Relaxed structures: Y3Mn2Ge7

One point defect at a time was put into Y3Mn2Ge7: Y-on-Mn antisite; Ge vacancy (site 2 of 4); Ge vacancy (site 3 of 4). The perfect cell has 24 atoms. Its lattice was held, and the atoms relaxed.

Y3Mn2Ge7 (P2/m), relaxed in PBEsol:
{"group": "P2/m", "cell": {"a": 4.211, "b": 4.22, "c": 12.526, "beta": 99.68}, "sites": [["Ge", "1e", 0.5, 0.5, 0], ["Ge", "2m", 0.2181, 0, 0.4364], ["Ge", "2m", 0.4103, 0, 0.8201], ["Ge", "2n", 0.0902, 0.5, 0.181], ["Mn", "2m", 0.1247, 0, 0.2499], ["Y", "1a", 0, 0, 0], ["Y", "2n", 0.3149, 0.5, 0.6299]]}

A neutral Y-on-Mn antisite in Y3Mn2Ge7 (P2/m), 24-atom cell, spin-polarized, relaxed in PBEsol:
24
Lattice="-4.2106 0 4.2197 4.2106 0 4.2197 2.1053 12.3475 0" pbc="T T T"
Ge 0.556 2.103 1.938
Y 1.999 4.781 2.224
Y 0.059 7.814 2.17
Ge 2.253 10.087 2.194
Ge 0.318 12.177 2.264
Mn 4.323 3.176 4.177
Ge 2.169 6.993 4.248
Ge 0.198 10.086 4.218
Y -0.927 2.736 4.265
Ge -0.09 5.468 4.33
Ge 4.259 5.51 4.283
Ge -2.056 7.054 4.3
Mn -1.913 9.299 4.306
Mn 2.296 9.261 4.301
Ge 4.403 10.074 4.269
Y -1.911 12.228 4.285
Y 2.496 12.223 4.308
Ge 1.926 2.965 4.438
Ge 0.202 11.983 6.309
Y 2.084 4.914 6.404
Y 0.081 7.832 6.371
Ge 2.268 10.134 6.401
Ge 1.315 2.065 6.595
Ge -1.111 1.869 6.822

A neutral Y-on-Mn antisite in Y3Mn2Ge7 (P2/m), 24-atom cell, spin-polarized, relaxed in r2SCAN (doubtful):
24
Lattice="-4.2327 0 4.2429 4.2327 0 4.2429 2.1163 12.5069 0" pbc="T T T"
Ge 0.612 2.022 2.023
Y 1.938 4.865 2.237
Y 0.069 7.925 2.19
Ge 2.295 10.248 2.165
Ge 0.429 12.458 2.323
Ge 3.09 1.918 2.775
Ge 0.224 10.275 4.164
Y -1.027 2.599 4.34
Mn 4.305 3.28 4.327
Ge 4.237 5.667 4.314
Ge 2.154 7.038 4.275
Ge -2.073 7.088 4.332
Mn 2.32 9.349 4.292
Mn -1.883 9.363 4.289
Ge 4.464 10.163 4.279
Y -1.9 12.339 4.279
Y 2.695 12.359 4.289
Ge -0.193 5.432 4.379
Ge 1.788 3.078 4.468
Ge 0.302 12.273 6.177
Y 0.08 7.931 6.378
Ge 2.293 10.292 6.4
Y 2.064 4.996 6.458
Ge 1.276 2.103 6.602

A neutral Ge vacancy (site 2 of 4) in Y3Mn2Ge7 (P2/m), 24-atom cell, spin-polarized, relaxed in PBEsol (doubtful):
23
Lattice="-4.2106 0 4.2197 4.2106 0 4.2197 2.1053 12.3475 0" pbc="T T T"
Ge 0 2.227 2.12
Y 2.107 4.575 2.109
Y -0.003 7.781 2.066
Ge 2.103 10.143 2.119
Ge 0.001 12.321 2.109
Y -4.209 0.004 4.22
Y 0.001 0.009 4.22
Ge -2.094 2.224 4.22
Ge 2.098 2.22 4.22
Mn 4.213 3.13 4.22
Mn 0.001 3.293 4.22
Ge 4.209 5.454 4.22
Ge 2.022 6.835 4.22
Ge -2.024 6.857 4.22
Mn -2.103 9.205 4.22
Mn 2.103 9.174 4.22
Ge 0.011 10.141 4.22
Ge 4.201 10.143 4.22
Ge 0 2.227 6.32
Y 2.107 4.575 6.331
Ge 2.103 10.143 6.321
Ge 0.001 12.321 6.331
Y -0.003 7.781 6.374

A neutral Ge vacancy (site 3 of 4) in Y3Mn2Ge7 (P2/m), 24-atom cell, spin-polarized, relaxed in PBEsol:
23
Lattice="-4.2106 0 4.2197 4.2106 0 4.2197 2.1053 12.3475 0" pbc="T T T"
Ge 0.001 2.206 2.107
Y 2.106 4.562 2.117
Y 0 7.827 2.125
Ge 2.104 10.195 2.11
Ge 0 12.342 2.128
Y 0.022 0.009 4.22
Y 4.188 0.009 4.22
Ge -2.108 2.234 4.22
Ge 2.109 2.186 4.22
Mn 0 3.072 4.22
Mn 4.212 3.094 4.22
Ge -0.005 5.361 4.22
Ge 4.216 5.396 4.22
Ge -2.089 6.926 4.22
Ge 2.088 6.923 4.22
Mn -2.046 9.253 4.22
Mn 2.046 9.252 4.22
Ge 4.21 10.067 4.22
Ge 0.001 2.206 6.333
Y 2.106 4.562 6.322
Y 0 7.827 6.314
Ge 2.104 10.195 6.329
Ge 0 12.342 6.311
